Relaxed structures: Zr5CoSb3

In Zr5CoSb3, one Co atom in 4 was replaced by Cu or Ir. All runs used one cell of 36 atoms, in which the atoms and the lattice relaxed.

Zr5CoSb3 (P63/mcm), relaxed in r2SCAN:
{"group": "P6_3/mcm", "cell": {"a": 8.626, "c": 5.774}, "sites": [["Co", "2b", 0, 0, 0], ["Sb", "6g", 0, 0.3917, 0.25], ["Zr", "4d", "1/3", "2/3", 0], ["Zr", "6g", 0, 0.2484, 0.75]]}

Zr5CoSb3 (P63/mcm), relaxed in PBEsol:
{"group": "P6_3/mcm", "cell": {"a": 8.537, "c": 5.714}, "sites": [["Co", "2b", 0, 0, 0], ["Sb", "6g", 0, 0.3914, 0.75], ["Zr", "4d", "1/3", "2/3", 0], ["Zr", "6g", 0, 0.2506, 0.25]]}

Zr5CoSb3 (P63/mcm), relaxed in HSE06:
{"group": "P6_3/mcm", "cell": {"a": 8.58, "c": 5.755}, "sites": [["Co", "2b", 0, 0, 0], ["Sb", "6g", 0, 0.392, 0.75], ["Zr", "4d", "1/3", "2/3", 0], ["Zr", "6g", 0, 0.2474, 0.25]]}

Zr5CoSb3 (P63/mcm), relaxed in HSEsol:
{"group": "P6_3/mcm", "cell": {"a": 8.513, "c": 5.707}, "sites": [["Co", "2b", 0, 0, 0], ["Sb", "6g", 0, 0.392, 0.75], ["Zr", "4d", "1/3", "2/3", 0], ["Zr", "6g", 0, 0.2477, 0.25]]}

Cu substituting for Co in Zr5CoSb3 (P63/mcm), 1 in 4, relaxed in r2SCAN:
{"group": "P-31m", "cell": {"a": 8.62, "c": 11.585}, "sites": [["Co", "1b", 0, 0, 0.5], ["Co", "2e", 0, 0, 0.2523], ["Cu", "1a", 0, 0, 0], ["Sb", "6k", 0, 0.3867, 0.8765], ["Sb", "6k", 0, 0.3937, 0.3744], ["Zr", "2c", "1/3", "2/3", 0], ["Zr", "2d", "1/3", "2/3", 0.5], ["Zr", "4h", "1/3", "2/3", 0.2488], ["Zr", "6k", 0, 0.2474, 0.6236], ["Zr", "6k", 0, 0.2574, 0.1318]]}

Cu substituting for Co in Zr5CoSb3 (P63/mcm), 1 in 4, relaxed in PBEsol:
{"group": "P-31m", "cell": {"a": 8.53, "c": 11.474}, "sites": [["Co", "1b", 0, 0, 0.5], ["Co", "2e", 0, 0, 0.2519], ["Cu", "1a", 0, 0, 0], ["Sb", "6k", 0, 0.3868, 0.8763], ["Sb", "6k", 0, 0.3932, 0.3747], ["Zr", "2c", "1/3", "2/3", 0], ["Zr", "2d", "1/3", "2/3", 0.5], ["Zr", "4h", "1/3", "2/3", 0.249], ["Zr", "6k", 0, 0.2494, 0.6239], ["Zr", "6k", 0, 0.2584, 0.1311]]}

Cu substituting for Co in Zr5CoSb3 (P63/mcm), 1 in 4, relaxed in HSE06:
{"group": "P-31m", "cell": {"a": 8.582, "c": 11.526}, "sites": [["Co", "1b", 0, 0, 0.5], ["Co", "2e", 0, 0, 0.2513], ["Cu", "1a", 0, 0, 0], ["Sb", "6k", 0, 0.3854, 0.8765], ["Sb", "6k", 0, 0.3939, 0.3745], ["Zr", "2c", "1/3", "2/3", 0], ["Zr", "2d", "1/3", "2/3", 0.5], ["Zr", "4h", "1/3", "2/3", 0.2485], ["Zr", "6k", 0, 0.2467, 0.6232], ["Zr", "6k", 0, 0.2603, 0.133]]}

Cu substituting for Co in Zr5CoSb3 (P63/mcm), 1 in 4, relaxed in HSEsol:
{"group": "P-31m", "cell": {"a": 8.516, "c": 11.429}, "sites": [["Co", "1b", 0, 0, 0.5], ["Co", "2e", 0, 0, 0.2509], ["Cu", "1a", 0, 0, 0], ["Sb", "6k", 0, 0.3856, 0.8765], ["Sb", "6k", 0, 0.3937, 0.3746], ["Zr", "2c", "1/3", "2/3", 0], ["Zr", "2d", "1/3", "2/3", 0.5], ["Zr", "4h", "1/3", "2/3", 0.2486], ["Zr", "6k", 0, 0.2471, 0.6233], ["Zr", "6k", 0, 0.26, 0.1326]]}

Ir substituting for Co in Zr5CoSb3 (P63/mcm), 1 in 4, relaxed in r2SCAN:
{"group": "P-31m", "cell": {"a": 8.649, "c": 11.585}, "sites": [["Co", "1b", 0, 0, 0.5], ["Co", "2e", 0, 0, 0.25], ["Ir", "1a", 0, 0, 0], ["Sb", "6k", 0, 0.391, 0.8745], ["Sb", "6k", 0, 0.3925, 0.3761], ["Zr", "2c", "1/3", "2/3", 0], ["Zr", "2d", "1/3", "2/3", 0.5], ["Zr", "4h", "1/3", "2/3", 0.2501], ["Zr", "6k", 0, 0.2473, 0.6247], ["Zr", "6k", 0, 0.255, 0.1298]]}

Ir substituting for Co in Zr5CoSb3 (P63/mcm), 1 in 4, relaxed in PBEsol:
{"group": "P-31m", "cell": {"a": 8.562, "c": 11.461}, "sites": [["Co", "1b", 0, 0, 0.5], ["Co", "2e", 0, 0, 0.2497], ["Ir", "1a", 0, 0, 0], ["Sb", "6k", 0, 0.3904, 0.8747], ["Sb", "6k", 0, 0.3923, 0.3762], ["Zr", "2c", "1/3", "2/3", 0], ["Zr", "2d", "1/3", "2/3", 0.5], ["Zr", "4h", "1/3", "2/3", 0.25], ["Zr", "6k", 0, 0.2493, 0.6248], ["Zr", "6k", 0, 0.2574, 0.1293]]}

Ir substituting for Co in Zr5CoSb3 (P63/mcm), 1 in 4, relaxed in HSE06:
{"group": "P-31m", "cell": {"a": 8.605, "c": 11.542}, "sites": [["Co", "1b", 0, 0, 0.5], ["Co", "2e", 0, 0, 0.2508], ["Ir", "1a", 0, 0, 0], ["Sb", "6k", 0, 0.3914, 0.8746], ["Sb", "6k", 0, 0.3926, 0.3762], ["Zr", "2c", "1/3", "2/3", 0], ["Zr", "2d", "1/3", "2/3", 0.5], ["Zr", "4h", "1/3", "2/3", 0.2501], ["Zr", "6k", 0, 0.2466, 0.6247], ["Zr", "6k", 0, 0.2543, 0.1298]]}

Ir substituting for Co in Zr5CoSb3 (P63/mcm), 1 in 4, relaxed in HSEsol:
{"group": "P-31m", "cell": {"a": 8.54, "c": 11.448}, "sites": [["Co", "1b", 0, 0, 0.5], ["Co", "2e", 0, 0, 0.2504], ["Ir", "1a", 0, 0, 0], ["Sb", "6k", 0, 0.3911, 0.8746], ["Sb", "6k", 0, 0.3926, 0.3762], ["Zr", "2c", "1/3", "2/3", 0], ["Zr", "2d", "1/3", "2/3", 0.5], ["Zr", "4h", "1/3", "2/3", 0.2501], ["Zr", "6k", 0, 0.2468, 0.6246], ["Zr", "6k", 0, 0.255, 0.1297]]}
